Relaxed structures: In3GaSe2S2

One point defect at a time was put into strained In3GaSe2S2: Ga vacancy; S-on-Ga antisite; In-on-Ga antisite. The perfect cell has 32 atoms. Its lattice was held, and the atoms relaxed.

In3GaSe2S2 (R3m), under +2.4% of biaxial strain in the (0001) plane (on the ordered crystal's own axes), relaxed in rev-vdW-DF2 (VASP):
{"group": "R3m", "cell": {"a": 3.994, "c": 48.045}, "sites": [["Ga", "3a", 0, 0, 0.0572], ["In", "3a", 0, 0, 0.0021], ["In", "3a", 0, 0, 0.4984], ["In", "3a", 0, 0, 0.5567], ["S", "3a", 0, 0, 0.312], ["S", "3a", 0, 0, 0.4095], ["Se", "3a", 0, 0, 0.8043], ["Se", "3a", 0, 0, 0.9175]]}

A neutral Ga vacancy in In3GaSe2S2 (R3m), under +2.4% of biaxial strain in the (0001) plane (on the ordered crystal's own axes), 32-atom cell, relaxed in rev-vdW-DF2 (VASP):
{"group": "R3m", "cell": {"a": 7.988, "c": 48.045}, "sites": [["Ga", "9b", 0.0243, 0.5121, 0.4372], ["In", "3a", 0, 0, 0.0021], ["In", "3a", 0, 0, 0.5235], ["In", "3a", 0, 0, 0.9435], ["In", "9b", 0.0102, 0.5051, 0.9439], ["In", "9b", 0.167, 0.334, 0.3358], ["In", "9b", 0.172, 0.3439, 0.8263], ["S", "3a", 0, 0, 0.0905], ["S", "3a", 0, 0, 0.1864], ["S", "9b", 0.167, 0.3341, 0.4244], ["S", "9b", 0.178, 0.356, 0.5208], ["Se", "3a", 0, 0, 0.5841], ["Se", "3a", 0, 0, 0.6963], ["Se", "9b", 0.0003, 0.5002, 0.5821], ["Se", "9b", 0.0004, 0.5002, 0.6962]]}

A neutral S-on-Ga antisite in In3GaSe2S2 (R3m), under +2.4% of biaxial strain in the (0001) plane (on the ordered crystal's own axes), 32-atom cell, spin-polarized, relaxed in rev-vdW-DF2 (VASP):
32
Lattice="-3.9939 6.9177 0 -7.9878 0 0 -3.9939 2.3059 16.0149" pbc="T T T"
In -6.234 3.256 0.111
S -4.118 2.182 0.938
S -6.058 5.638 0.988
S -9.949 5.692 0.991
S -8.242 2.103 1.097
Se -9.967 3.469 3.973
Se -5.971 3.473 3.986
Se -11.954 6.936 3.983
Se -7.957 6.943 3.971
In -5.958 1.165 5.305
In -1.969 1.17 5.31
In -7.975 4.639 5.285
In -3.964 4.631 5.29
In -9.942 1.189 8.122
In -5.941 1.188 8.111
In -11.936 4.656 8.097
In -7.956 4.66 8.093
Se -9.946 3.502 9.426
Se -5.953 3.51 9.396
Se -11.933 6.954 9.434
Se -7.944 6.951 9.427
S -9.751 8.482 12.114
S -7.899 4.628 12.234
S -13.892 8.066 12.398
S -12.004 4.641 12.706
Ga -7.659 2.505 13.1
Ga -6.157 5.748 13.191
Ga -3.901 2.197 13.269
S -10.797 6.001 13.706
In -11.996 9.097 15.72
In -6.102 5.708 15.835
In -8.013 9.06 15.908

A neutral In-on-Ga antisite in In3GaSe2S2 (R3m), under +2.4% of biaxial strain in the (0001) plane (on the ordered crystal's own axes), 32-atom cell, relaxed in rev-vdW-DF2 (VASP):
{"group": "R3m", "cell": {"a": 7.988, "c": 48.045}, "sites": [["Ga", "9b", 0.0045, 0.5022, 0.4426], ["In", "3a", 0, 0, 0.0016], ["In", "3a", 0, 0, 0.4431], ["In", "3a", 0, 0, 0.5011], ["In", "3a", 0, 0, 0.9432], ["In", "9b", 0.0007, 0.5004, 0.0014], ["In", "9b", 0.001, 0.5005, 0.9432], ["In", "9b", 0.001, 0.5005, 0.4979], ["S", "3a", 0, 0, 0.091], ["S", "3a", 0, 0, 0.1877], ["S", "9b", 0.1692, 0.3384, 0.5224], ["S", "9b", 0.175, 0.3499, 0.4223], ["Se", "3a", 0, 0, 0.5827], ["Se", "3a", 0, 0, 0.6951], ["Se", "9b", 0.0001, 0.5001, 0.5824], ["Se", "9b", 0.1668, 0.3336, 0.029]]}
